Relaxed structures: CuTaS3

In CuTaS3, every S atom was replaced by Se or Te. Each began in the structure of CuTaS3, and the atoms and the lattice relaxed within its symmetry.

CuTaS3 (Amm2), unstable to distortion according to a learned potential, relaxed in PBEsol (GPAW):
{"group": "Amm2", "cell": {"a": 3.813, "b": 7.611, "c": 5.959}, "sites": [["Cu", "2b", 0.5, 0, 0.594], ["S", "2b", 0.5, 0, 0.2151], ["S", "4d", 0, 0.1887, 0.6539], ["Ta", "2a", 0, 0, 0.991]]}
